Relaxed structures: YZr3

In YZr3, every Zr atom was replaced by Sc or Ti. Each began in the structure of YZr3, and the atoms and the lattice relaxed within its symmetry.

YZr3 (P63/mmc), relaxed in optPBE-vdW (VASP):
{"group": "P6_3/mmc", "cell": {"a": 6.667, "c": 5.245}, "sites": [["Y", "2d", "1/3", "2/3", 0.75], ["Zr", "6h", 0.1608, 0.3216, 0.25]]}

YZr3 (P63/mmc), relaxed in optB88-vdW (VASP):
{"group": "P6_3/mmc", "cell": {"a": 6.627, "c": 5.221}, "sites": [["Y", "2d", "1/3", "2/3", 0.75], ["Zr", "6h", 0.1609, 0.3218, 0.25]]}

YZr3 (P63/mmc), relaxed in r2SCAN+SOC (our DFT code):
{"group": "P6_3/mmc", "cell": {"a": 6.698, "c": 5.225}, "sites": [["Y", "2d", "1/3", "2/3", 0.75], ["Zr", "6h", 0.1607, 0.3214, 0.25]]}

YZr3 (P63/mmc), relaxed in HSE06 (our DFT code):
{"group": "P6_3/mmc", "cell": {"a": 6.71, "c": 5.21}, "sites": [["Y", "2d", "1/3", "2/3", 0.75], ["Zr", "6h", 0.161, 0.3219, 0.25]]}

YZr3 (P63/mmc), relaxed in HISS (our DFT code):
{"group": "P6_3/mmc", "cell": {"a": 6.741, "c": 5.224}, "sites": [["Y", "2d", "1/3", "2/3", 0.75], ["Zr", "6h", 0.1616, 0.3232, 0.25]]}

YZr3 (P63/mmc), relaxed in AM05 (SIESTA):
{"group": "P6_3/mmc", "cell": {"a": 6.571, "c": 5.19}, "sites": [["Y", "2d", "1/3", "2/3", 0.75], ["Zr", "6h", 0.1609, 0.3217, 0.25]]}

YSc3 (P63/mmc), relaxed in r2SCAN (our DFT code):
{"group": "P6_3/mmc", "cell": {"a": 6.846, "c": 5.311}, "sites": [["Sc", "6h", 0.1627, 0.3254, 0.25], ["Y", "2d", "1/3", "2/3", 0.75]]}

YSc3 (P63/mmc), relaxed in PBEsol (our DFT code):
{"group": "P6_3/mmc", "cell": {"a": 6.724, "c": 5.208}, "sites": [["Sc", "6h", 0.1626, 0.3253, 0.25], ["Y", "2d", "1/3", "2/3", 0.75]]}

YSc3 (P63/mmc), relaxed in optB88-vdW (VASP):
{"group": "P6_3/mmc", "cell": {"a": 6.76, "c": 5.22}, "sites": [["Sc", "6h", 0.1625, 0.3249, 0.25], ["Y", "2d", "1/3", "2/3", 0.75]]}

YSc3 (P63/mmc), relaxed in r2SCAN+SOC (our DFT code):
{"group": "P6_3/mmc", "cell": {"a": 6.846, "c": 5.308}, "sites": [["Sc", "6h", 0.1627, 0.3254, 0.25], ["Y", "2d", "1/3", "2/3", 0.75]]}

YSc3 (P63/mmc), relaxed in HSE06 (our DFT code):
{"group": "P6_3/mmc", "cell": {"a": 6.872, "c": 5.336}, "sites": [["Sc", "6h", 0.1628, 0.3256, 0.25], ["Y", "2d", "1/3", "2/3", 0.75]]}

YSc3 (P63/mmc), relaxed in HISS (our DFT code):
{"group": "P6_3/mmc", "cell": {"a": 6.893, "c": 5.403}, "sites": [["Sc", "6h", 0.1633, 0.3266, 0.25], ["Y", "2d", "1/3", "2/3", 0.75]]}

YSc3 (P63/mmc), relaxed in AM05 (SIESTA):
{"group": "P6_3/mmc", "cell": {"a": 6.728, "c": 5.228}, "sites": [["Sc", "6h", 0.1627, 0.3254, 0.25], ["Y", "2d", "1/3", "2/3", 0.75]]}

YTi3 (P63/mmc), relaxed in r2SCAN (our DFT code):
{"group": "P6_3/mmc", "cell": {"a": 6.323, "c": 4.795}, "sites": [["Ti", "6h", 0.1519, 0.3039, 0.25], ["Y", "2d", "1/3", "2/3", 0.75]]}

YTi3 (P63/mmc), relaxed in PBEsol (our DFT code):
{"group": "P6_3/mmc", "cell": {"a": 6.227, "c": 4.747}, "sites": [["Ti", "6h", 0.1519, 0.3038, 0.25], ["Y", "2d", "1/3", "2/3", 0.75]]}

YTi3 (P63/mmc), relaxed in optPBE-vdW (VASP):
{"group": "P6_3/mmc", "cell": {"a": 6.313, "c": 4.804}, "sites": [["Ti", "6h", 0.1517, 0.3034, 0.25], ["Y", "2d", "1/3", "2/3", 0.75]]}

YTi3 (P63/mmc), relaxed in optB88-vdW (VASP):
{"group": "P6_3/mmc", "cell": {"a": 6.275, "c": 4.776}, "sites": [["Ti", "6h", 0.1518, 0.3035, 0.25], ["Y", "2d", "1/3", "2/3", 0.75]]}

YTi3 (P63/mmc), relaxed in r2SCAN+SOC (our DFT code):
{"group": "P6_3/mmc", "cell": {"a": 6.322, "c": 4.796}, "sites": [["Ti", "6h", 0.1521, 0.3042, 0.25], ["Y", "2d", "1/3", "2/3", 0.75]]}

YTi3 (P63/mmc), relaxed in HSE06 (our DFT code):
{"group": "P6_3/mmc", "cell": {"a": 6.315, "c": 4.787}, "sites": [["Ti", "6h", 0.1521, 0.3042, 0.25], ["Y", "2d", "1/3", "2/3", 0.75]]}

YTi3 (P63/mmc), relaxed in HISS (our DFT code):
{"group": "P6_3/mmc", "cell": {"a": 6.311, "c": 4.781}, "sites": [["Ti", "6h", 0.1526, 0.3051, 0.25], ["Y", "2d", "1/3", "2/3", 0.75]]}

YTi3 (P63/mmc), relaxed in AM05 (SIESTA):
{"group": "P6_3/mmc", "cell": {"a": 6.229, "c": 4.757}, "sites": [["Ti", "6h", 0.1523, 0.3045, 0.25], ["Y", "2d", "1/3", "2/3", 0.75]]}

YTi3 (P63/mmc), held on the lattice of YZr3, relaxed in r2SCAN (our DFT code):
{"group": "P6_3/mmc", "cell": {"a": 6.697, "c": 5.225}, "sites": [["Ti", "6h", 0.1405, 0.281, 0.25], ["Y", "2d", "1/3", "2/3", 0.75]]}

YTi3 (P63/mmc), held on the lattice of YZr3, relaxed in PBEsol (our DFT code):
{"group": "P6_3/mmc", "cell": {"a": 6.562, "c": 5.179}, "sites": [["Ti", "6h", 0.1406, 0.2813, 0.25], ["Y", "2d", "1/3", "2/3", 0.75]]}

YTi3 (P63/mmc), held on the lattice of YZr3, relaxed in optB88-vdW (VASP):
{"group": "P6_3/mmc", "cell": {"a": 6.627, "c": 5.221}, "sites": [["Ti", "6h", 0.1393, 0.2787, 0.25], ["Y", "2d", "1/3", "2/3", 0.75]]}

YTi3 (P63/mmc), held on the lattice of YZr3, relaxed in r2SCAN+SOC (our DFT code):
{"group": "P6_3/mmc", "cell": {"a": 6.698, "c": 5.224}, "sites": [["Ti", "6h", 0.1405, 0.2809, 0.25], ["Y", "2d", "1/3", "2/3", 0.75]]}

YTi3 (P63/mmc), held on the lattice of YZr3, relaxed in HSE06 (our DFT code):
{"group": "P6_3/mmc", "cell": {"a": 6.71, "c": 5.211}, "sites": [["Ti", "6h", 0.1365, 0.273, 0.25], ["Y", "2d", "1/3", "2/3", 0.75]]}

YTi3 (P63/mmc), held on the lattice of YZr3, relaxed in HISS (our DFT code):
{"group": "P6_3/mmc", "cell": {"a": 6.741, "c": 5.224}, "sites": [["Ti", "6h", 0.1352, 0.2703, 0.25], ["Y", "2d", "1/3", "2/3", 0.75]]}

YTi3 (P63/mmc), held on the lattice of YZr3, relaxed in AM05 (SIESTA):
{"group": "P6_3/mmc", "cell": {"a": 6.571, "c": 5.19}, "sites": [["Ti", "6h", 0.1412, 0.2824, 0.25], ["Y", "2d", "1/3", "2/3", 0.75]]}
